Relaxed structures: Ru2RhPt

Films of Ru2RhPt with (110) faces were cut to different thicknesses. Each has the bulk's composition, and bare surfaces. The in-plane lattice was held at the bulk's, and all atoms relaxed.

Ru2RhPt (P4mm), relaxed in BEEF-vdW (VASP):
{"group": "P4mm", "cell": {"a": 2.727, "c": 7.793}, "sites": [["Pt", "1b", 0.5, 0.5, 0.2565], ["Rh", "1a", 0, 0, 0.5199], ["Ru", "1a", 0, 0, 0.9984], ["Ru", "1b", 0.5, 0.5, 0.7647]]}

The (110) surface of Ru2RhPt (P4mm), 3.8 Å film, relaxed in r2SCAN (VASP):
8
Lattice="7.7147 0 0 0 3.8159 0 0 0 14.8964" pbc="T T F"
Pt 5.701 0 6.48
Rh 3.76 1.908 6.518
Ru 1.889 0 6.684
Ru 7.632 1.908 6.677
Ru 7.632 0 8.219
Ru 1.889 1.908 8.212
Rh 3.76 0 8.379
Pt 5.701 1.908 8.416

The (110) surface of Ru2RhPt (P4mm), 3.8 Å film, relaxed in PBEsol (VASP):
8
Lattice="7.6583 0 0 0 3.7931 0 0 0 14.8964" pbc="T T F"
Pt 5.664 0 6.495
Rh 3.733 1.897 6.534
Ru 1.863 0 6.678
Ru 7.583 1.897 6.663
Ru 7.583 0 8.234
Ru 1.863 1.897 8.218
Rh 3.733 0 8.363
Pt 5.664 1.897 8.402

The (110) surface of Ru2RhPt (P4mm), 3.8 Å film, relaxed in BEEF-vdW (VASP):
8
Lattice="7.792 0 0 0 3.856 0 0 0 14.8964" pbc="T T F"
Pt 5.767 0 6.453
Rh 3.784 1.928 6.493
Ru 1.904 0 6.667
Ru 7.717 1.928 6.665
Ru 7.717 0 8.232
Ru 1.904 1.928 8.229
Rh 3.784 0 8.403
Pt 5.767 1.928 8.443

The (110) surface of Ru2RhPt (P4mm), 5.7 Å film, relaxed in r2SCAN (VASP):
12
Lattice="7.7147 0 0 0 3.8159 0 0 0 16.7928" pbc="T T F"
Pt 5.738 0 6.505
Rh 3.725 1.908 6.545
Ru 1.809 0 6.608
Ru 0.001 1.908 6.569
Ru 0.029 0 8.396
Rh 3.703 0 8.396
Ru 1.79 1.908 8.396
Pt 5.735 1.908 8.396
Ru 1.809 0 10.185
Ru 0.001 1.908 10.224
Rh 3.725 1.908 10.247
Pt 5.738 0 10.288

The (110) surface of Ru2RhPt (P4mm), 5.7 Å film, relaxed in PBEsol (VASP):
12
Lattice="7.6583 0 0 0 3.7931 0 0 0 16.7928" pbc="T T F"
Pt 5.691 0 6.518
Ru 1.802 0 6.616
Rh 3.701 1.897 6.556
Ru 7.653 1.897 6.58
Ru 0.018 0 8.396
Rh 3.681 0 8.396
Ru 1.787 1.897 8.396
Pt 5.69 1.897 8.396
Ru 1.802 0 10.176
Rh 3.701 1.897 10.237
Ru 7.653 1.897 10.213
Pt 5.691 0 10.275

The (110) surface of Ru2RhPt (P4mm), 5.7 Å film, relaxed in BEEF-vdW (VASP):
12
Lattice="7.792 0 0 0 3.856 0 0 0 16.7928" pbc="T T F"
Pt 5.806 0 6.462
Ru 0.009 1.928 6.549
Rh 3.751 1.928 6.508
Ru 1.823 0 6.589
Ru 0.023 0 8.396
Rh 3.745 0 8.396
Ru 1.809 1.928 8.396
Pt 5.79 1.928 8.396
Ru 1.823 0 10.204
Ru 0.009 1.928 10.244
Pt 5.806 0 10.33
Rh 3.751 1.928 10.284

The (110) surface of Ru2RhPt (P4mm), 7.6 Å film, relaxed in r2SCAN (VASP):
16
Lattice="7.7147 0 0 0 3.8159 0 0 0 18.6891" pbc="T T F"
Pt 5.74 0 6.489
Rh 3.712 1.908 6.52
Ru 1.853 0 6.622
Ru 7.693 1.908 6.584
Ru 7.712 0 8.305
Ru 1.816 1.908 8.317
Rh 3.71 0 8.39
Pt 5.728 1.908 8.388
Pt 5.728 0 10.301
Rh 3.71 1.908 10.3
Ru 1.816 0 10.372
Ru 7.712 1.908 10.384
Ru 7.693 0 12.105
Ru 1.853 1.908 12.067
Rh 3.712 0 12.17
Pt 5.74 1.908 12.2

The (110) surface of Ru2RhPt (P4mm), 7.6 Å film, relaxed in PBEsol (VASP):
16
Lattice="7.6583 0 0 0 3.7931 0 0 0 18.6891" pbc="T T F"
Pt 5.694 0 6.507
Rh 3.692 1.897 6.54
Ru 1.835 0 6.635
Ru 7.636 1.897 6.598
Ru 7.65 0 8.323
Ru 1.807 1.897 8.332
Rh 3.688 0 8.389
Pt 5.685 1.897 8.391
Pt 5.685 0 10.298
Rh 3.688 1.897 10.3
Ru 1.807 0 10.358
Ru 7.65 1.897 10.366
Rh 3.692 0 12.149
Ru 7.636 0 12.091
Ru 1.835 1.897 12.054
Pt 5.694 1.897 12.182

The (110) surface of Ru2RhPt (P4mm), 7.6 Å film, relaxed in BEEF-vdW (VASP):
16
Lattice="7.792 0 0 0 3.856 0 0 0 18.6891" pbc="T T F"
Pt 5.816 0 6.432
Rh 3.731 1.928 6.47
Ru 7.79 1.928 6.549
Ru 1.852 0 6.595
Ru 0.003 0 8.325
Ru 1.826 1.928 8.33
Rh 3.75 0 8.375
Pt 5.784 1.928 8.372
Pt 5.784 0 10.318
Rh 3.75 1.928 10.314
Ru 1.826 0 10.359
Ru 0.003 1.928 10.364
Ru 7.79 0 12.14
Ru 1.852 1.928 12.094
Rh 3.731 0 12.219
Pt 5.816 1.928 12.257
